Relaxed structures: Mg3Zn5O8

In Mg3Zn5O8, one Mg atom in 6 (site 2 of 3) was replaced by Cu, Y or La. All runs used one cell of 32 atoms, in which the atoms and the lattice relaxed.

Cu substituting for Mg (site 2 of 3) in Mg3Zn5O8 (Pm), 1 in 6, spin-polarized, relaxed in PBEsol (VASP):
32
Lattice="0 -6.5069 0 7.6657 0 -0.0152 -0.5601 3.2534 7.6" pbc="T T T"
Zn 3.123 -3.259 0.65
Zn 3.123 0.005 0.65
O 7.372 -4.88 1.089
O 7.383 -1.627 1.069
Zn 6.281 -3.255 1.243
Zn 6.281 0.002 1.243
O 2.9 -1.627 1.731
O 2.916 -4.88 1.757
Mg 1.089 -1.627 2.497
Cu 1.102 -4.88 2.563
O 5.351 -3.251 2.978
O 5.351 -0.002 2.978
Mg 4.283 -4.88 3.184
Mg 4.276 -1.627 3.157
O 0.865 -3.232 3.616
O 0.865 -0.022 3.616
Zn 6.734 -3.256 4.39
Zn 6.734 0.003 4.39
O 3.274 -1.627 4.853
O 3.286 1.627 4.878
Mg 2.2 -3.259 5.085
Mg 2.2 0.006 5.085
O 6.442 -1.627 5.49
O 6.433 1.627 5.483
Zn 4.633 -1.627 6.296
Zn 4.636 1.627 6.317
O 1.217 -3.251 6.793
O 1.217 -0.003 6.793
Zn 0.108 -1.627 6.991
Zn 0.108 1.627 6.963
O 4.355 -3.248 7.396
O 4.355 -0.006 7.396

Y substituting for Mg (site 2 of 3) in Mg3Zn5O8 (Pm), 1 in 6, relaxed in PBEsol (VASP):
32
Lattice="0 -6.6449 0 7.6948 0 -0.0622 -0.6088 3.3225 7.6774" pbc="T T T"
Zn 3.171 -3.263 0.622
Zn 3.171 -0.06 0.622
O 7.322 -4.984 0.981
O 7.438 -1.661 1.064
Zn 6.26 -3.265 1.16
Zn 6.26 -0.058 1.16
O 3.043 -4.984 1.673
O 2.883 -1.661 1.774
Y 1.116 -4.984 2.598
Mg 1.077 -1.661 2.593
O 5.379 -3.303 2.945
O 5.379 -0.019 2.945
Mg 4.382 -4.984 3.16
Mg 4.295 -1.661 3.187
O 0.837 -3.229 3.757
O 0.837 -0.094 3.757
Zn 6.679 -3.289 4.453
Zn 6.679 -0.034 4.453
O 3.173 1.661 4.762
O 3.271 -1.661 4.887
Mg 2.217 -3.289 5.216
Mg 2.217 -0.034 5.216
O 6.395 -1.661 5.515
O 6.414 1.661 5.46
Zn 4.593 1.661 6.257
Zn 4.608 -1.661 6.37
O 1.162 -3.323 6.886
O 1.162 0 6.886
Zn 0.07 -1.661 7.004
Zn 0.054 1.661 7.038
O 4.31 -3.359 7.367
O 4.31 0.037 7.367

La substituting for Mg (site 2 of 3) in Mg3Zn5O8 (Pm), 1 in 6, relaxed in PBEsol (VASP):
32
Lattice="0 -6.67 0 7.727 0 -0.0462 -0.5951 3.335 7.7041" pbc="T T T"
Zn 3.2 -3.262 0.632
Zn 3.2 -0.073 0.632
O 7.218 -5.003 0.869
O 7.478 -1.668 1.102
Zn 6.253 -3.252 1.154
Zn 6.253 -0.083 1.154
O 3.171 -5.003 1.64
O 2.903 -1.668 1.808
La 1.092 -5.003 2.551
Mg 1.088 -1.668 2.632
O 5.425 -3.31 2.971
O 5.425 -0.025 2.971
Mg 4.436 -5.003 3.178
Mg 4.329 -1.668 3.228
O 0.85 -3.189 3.844
O 0.85 -0.147 3.844
Zn 6.714 -3.294 4.493
Zn 6.714 -0.041 4.493
O 3.203 1.668 4.779
O 3.314 -1.668 4.936
Mg 2.254 -3.296 5.268
Mg 2.254 -0.039 5.268
O 6.409 -1.668 5.539
O 6.471 1.668 5.495
Zn 4.634 1.668 6.254
Zn 4.644 -1.668 6.43
O 1.178 -3.33 6.942
O 1.178 -0.005 6.942
Zn 0.069 -1.668 6.985
Zn 0.072 1.668 7.075
O 4.331 -3.397 7.375
O 4.331 0.062 7.375
